Relaxed structures: FeNb2S6

Sheets with different numbers of layers were taken from layered FeNb2S6, stacked as in the bulk. Each sheet stands free in vacuum, and its atoms and in-plane lattice relaxed.

A sheet of FeNb2S6 (C2/m), 1 layer, spin-polarized, relaxed in r2SCAN+rVV10:
9
Lattice="8.9459 -0.0272 0 -0.5973 3.2413 0 0 0 16.6012" pbc="T T F"
S 1.307 0.241 6.494
S 4.162 0.767 7.023
S 6.559 2.884 6.989
Nb 2.236 2.088 7.89
Fe 0 0 8.301
Nb 6.112 1.126 8.712
S 1.79 0.33 9.612
S 4.187 2.447 9.578
S 7.041 2.973 10.107

A sheet of FeNb2S6 (C2/m), 1 layer, spin-polarized, relaxed in rVV10:
9
Lattice="9.0844 -0.0048 0 -0.5984 3.2473 0 0 0 16.6012" pbc="T T F"
S 1.312 0.242 6.482
S 4.242 0.782 6.989
S 6.681 2.91 6.99
Nb 2.287 2.1 7.872
Fe 0 0 8.301
Nb 6.199 1.142 8.73
S 1.805 0.333 9.611
S 4.244 2.461 9.612
S 7.174 3.001 10.119

A sheet of FeNb2S6 (C2/m), 2 layers, spin-polarized, relaxed in r2SCAN+rVV10:
18
Lattice="8.955 -0.0255 0 -0.5973 3.2413 0 0 0 22.5498" pbc="T T F"
S 1.307 0.241 6.482
S 4.162 0.767 7.008
S 6.568 2.886 6.968
Nb 2.237 2.088 7.877
Fe 8.954 -0.026 8.287
Nb 6.113 1.127 8.688
S 1.791 0.33 9.6
S 4.19 2.448 9.566
S 7.036 2.972 10.082
S 0.13 1.7 12.468
S 5.972 1.101 12.95
S 2.976 2.224 12.983
Nb 1.65 0.304 13.862
Fe 7.765 1.431 14.263
Nb 4.929 2.584 14.673
S 3.602 0.664 15.542
S 0.598 1.786 15.582
S 6.456 1.19 16.068

A sheet of FeNb2S6 (C2/m), 2 layers, spin-polarized, relaxed in rVV10:
18
Lattice="9.0979 -0.0025 0 -0.5984 3.2476 0 0 0 22.5498" pbc="T T F"
S 1.322 0.244 6.478
S 4.253 0.784 6.978
S 6.706 2.915 6.973
Nb 2.3 2.103 7.864
Fe 0.008 0.002 8.295
Nb 6.211 1.145 8.708
S 1.818 0.335 9.603
S 4.258 2.464 9.607
S 7.179 3.002 10.096
S 0.114 1.7 12.454
S 6.074 1.119 12.947
S 3.035 2.238 12.943
Nb 1.68 0.31 13.842
Fe 7.883 1.453 14.255
Nb 4.993 2.599 14.686
S 3.638 0.67 15.572
S 0.587 1.787 15.577
S 6.57 1.211 16.072
